Crystal record: ScMnNi2P2 (Pmn21)

The starting structure is that of MnNiP (Pnma), with half of the Mn replaced by Sc in one ordered arrangement.

How was it computed?
VASP relaxed the cell in PBEsol, with PBE PAW potentials (P, Sc_sv, Mn_pv, Ni), a 500 eV cutoff, Gaussian smearing of 0.1 eV. A copy was also relaxed with the machine-learned potential SevenNet-0.

Computing times, on virtual CPUs of a shared server
Method | k-points | One run
PBEsol (VASP) | 9×6×5 | 4.2 min on 8 CPUs
SevenNet-0 | n/a | under 1 s on 1 CPU
One run is the wall time to compute the 12-atom cell from scratch, at fixed geometry with those k-points, plus any analysis of its bands, orbitals and charges, which differs between methods.

The density of states is a broadened average over interpolated bands, and can be 20% or more from the value at the Fermi level itself. The formation energy's elemental references include antiferromagnetic fcc Mn and orthorhombic P. The spins were started parallel, and another order may lie lower.

Where are the atoms?
data_ScMnNi2P2
_symmetry_space_group_name_H-M 'Pmn21'
_symmetry_Int_Tables_number 31
_cell_length_a 3.612
_cell_length_b 5.996
_cell_length_c 6.879
_cell_angle_alpha 90
_cell_angle_beta 90
_cell_angle_gamma 90
loop_
_atom_site_label
_atom_site_fract_x
_atom_site_fract_y
_atom_site_fract_z
P1 0 0.0021 0.8716
P2 0 0.5317 0.6223
Sc1 0 0.7692 0.179
Mn1 0 0.2796 0.3263
Ni1 0 0.3857 0.9431
Ni2 0 0.8994 0.5577

What does the calculation predict?
Formation energy (eV/atom): PBEsol gives −0.907, SevenNet-0 gives −0.900
Spin moment per atom (μB): PBEsol gives 0.52
Volume per atom (Å³): PBEsol gives 12.42, SevenNet-0 gives 12.77
Bulk modulus (GPa): SevenNet-0 gives 143
Density of states within 0.4 eV of E_F (states/eV per atom): PBEsol gives 0.58

It has no band gap in PBEsol, and the states at the Fermi level are mainly Mn d and Ni d.

What is known of its stability?
At 0 K, SevenNet-0 finds no imaginary vibration in a supercell of 24 atoms.